Relaxed structures: SiGe9

Biaxial strain was applied to SiGe9 in the (100) plane. Positive strain is tensile. Indices refer to the conventional cell of the ordered crystal (Imm2). On the cubic axes of the simpler crystal in which Ge and Si aren't told apart, (100) is of the type {110}. The atoms and the rest of the lattice relaxed, so that the only stress is the imposed one.

SiGe9 (Imm2), -0.5% biaxial strain in the (100) plane, relaxed in PBEsol (GPAW):
{"group": "Imm2", "cell": {"a": 4.019, "b": 19.907, "c": 5.621}, "sites": [["Ge", "2a", 0, 0, 0.9906], ["Ge", "4d", 0, 0.0991, 0.2506], ["Ge", "4d", 0, 0.2, 0.0013], ["Ge", "4d", 0, 0.3009, 0.2511], ["Ge", "4d", 0, 0.402, 0.0015], ["Si", "2b", 0, 0.5, 0.2504]]}

SiGe9 (Imm2), -1% biaxial strain in the (100) plane, relaxed in PBEsol (GPAW):
{"group": "Imm2", "cell": {"a": 4.03, "b": 19.807, "c": 5.592}, "sites": [["Ge", "2a", 0, 0, 0.99], ["Ge", "4d", 0, 0.0991, 0.2511], ["Ge", "4d", 0, 0.2, 0.0008], ["Ge", "4d", 0, 0.3009, 0.2516], ["Ge", "4d", 0, 0.402, 0.001], ["Si", "2b", 0, 0.5, 0.251]]}

SiGe9 (Imm2), -1.5% biaxial strain in the (100) plane, relaxed in PBEsol (GPAW):
{"group": "Imm2", "cell": {"a": 4.041, "b": 19.707, "c": 5.564}, "sites": [["Ge", "2a", 0, 0, 0.9893], ["Ge", "4d", 0, 0.0991, 0.2517], ["Ge", "4d", 0, 0.2, 0.0002], ["Ge", "4d", 0, 0.3009, 0.2522], ["Ge", "4d", 0, 0.402, 0.0004], ["Si", "2b", 0, 0.5, 0.2516]]}

SiGe9 (Imm2), -1.5% biaxial strain in the (100) plane, other dimensions held, relaxed in PBEsol (GPAW):
{"group": "Imm2", "cell": {"a": 4.01, "b": 19.707, "c": 5.564}, "sites": [["Ge", "2a", 0, 0, 0.99], ["Ge", "4d", 0, 0.0991, 0.2511], ["Ge", "4d", 0, 0.2001, 0.0008], ["Ge", "4d", 0, 0.3009, 0.2516], ["Ge", "4d", 0, 0.402, 0.0009], ["Si", "2b", 0, 0.5, 0.2511]]}
